Magnetic moments of DyFeB3C (Pbam)

The starting structure is that of GdCoB4 (Pbam), with Gd replaced by Dy, Co replaced by Fe, and the B on one of its sites replaced by C.

VASP relaxed the atoms and the lattice in PBE, with PBE PAW potentials (B, C, Fe_pv, Dy_3), a 520 eV cutoff, Gaussian smearing of 0.1 eV and 5×3×8 k-points along the computed cell's own vectors. The spins are collinear and spin–orbit coupling is left out, so no moment has an orbital part. An atom's moment is the part within a sphere round it, so the atoms' moments needn't add up to the cell's. In a test, such moments on V to Ni lay typically 0.2 to 0.4 μB from measured ordered moments. In a test, a search of spin orders like the one below ended with antiparallel spins for three in four known antiferromagnets, and with parallel ones for seven in eight ferromagnets.

Computing times, on virtual CPUs of a shared server
Method | k-points | Work | Runs | Total CPU time
PBE (VASP) | 5×3×8 | 1 cell of 24 atoms, relaxed | 7 | 3.8 h
A total includes any relaxation, mostly from another method's geometry, and further runs for band edges, spin states, other properties or references, whose cells and meshes can differ.

The 4f electrons of Dy are frozen in the core, as in Dy³⁺, so no computed moment includes theirs. By Hund's rules the free ion has 10 μB, from spin and orbit together, and a crystal's field can lower that. The PBE formation energy is against the pure elements, each relaxed by the same method, and has no fitted corrections. In a test on known compounds, such values lay typically 0.05 eV per atom from measured enthalpies, and over 0.18 in one case of ten. It doesn't show whether the crystal is stable against other compounds.

Net spin moment of the 24-atom cell, without the 4f electrons of Dy: PBE gives 0.00 μB
Formation energy: PBE gives −0.430 eV/atom
Volume: PBE gives 9.34 Å³ per atom

In PBE the state given has antiparallel spins that cancel, and no gap or one of under 0.1 eV. Its spins started with sizes of 3 μB on Fe. The crystal was first relaxed from a start with parallel spins, and two other patterns of signs were then tried at that geometry. The lower lay 17 meV per atom of Fe below the first state, so it was relaxed in its turn and is the one given. The first had parallel spins, with a net moment of 4.20 μB for this cell. An order that wasn't tried may lie lower. The relaxation kept the symmetry of the atoms and their starting spins. Any distortions of under 0.02 Å were then averaged out.

The crystal is orthorhombic (Pbam). Its 24-atom cell in JSON:
{"lattice_angstrom": [[5.7036, 0.0, 0.0], [0.0, 11.0875, 0.0], [0.0, 0.0, 3.5429]], "species": ["B", "B", "B", "B", "B", "B", "B", "B", "B", "B", "B", "B", "C", "C", "C", "C", "Fe", "Fe", "Fe", "Fe", "Dy", "Dy", "Dy", "Dy"], "fractional": [[0.9708, 0.8159, 0.5], [0.0292, 0.1841, 0.5], [0.4708, 0.6841, 0.5], [0.5292, 0.3159, 0.5], [0.7205, 0.1881, 0.5], [0.2795, 0.8119, 0.5], [0.2205, 0.3119, 0.5], [0.7795, 0.6881, 0.5], [0.6454, 0.0342, 0.5], [0.3546, 0.9658, 0.5], [0.1454, 0.4658, 0.5], [0.8546, 0.5342, 0.5], [0.8945, 0.9589, 0.5], [0.1055, 0.0411, 0.5], [0.3945, 0.5411, 0.5], [0.6055, 0.4589, 0.5], [0.6363, 0.5927, 0.0], [0.3637, 0.4073, 0.0], [0.1363, 0.9073, 0.0], [0.8637, 0.0927, 0.0], [0.6259, 0.8504, 0.0], [0.3741, 0.1496, 0.0], [0.1259, 0.6496, 0.0], [0.8741, 0.3504, 0.0]]}

Spin moments in μB, without the 4f electrons of Dy, in the same order of atoms:
PBE: 0.00 0.00 0.00 0.00 0.00 0.00 0.00 0.00 −0.01 −0.01 0.01 0.01 −0.01 −0.01 0.01 0.01 1.15 1.15 −1.15 −1.15 0.02 0.02 −0.02 −0.02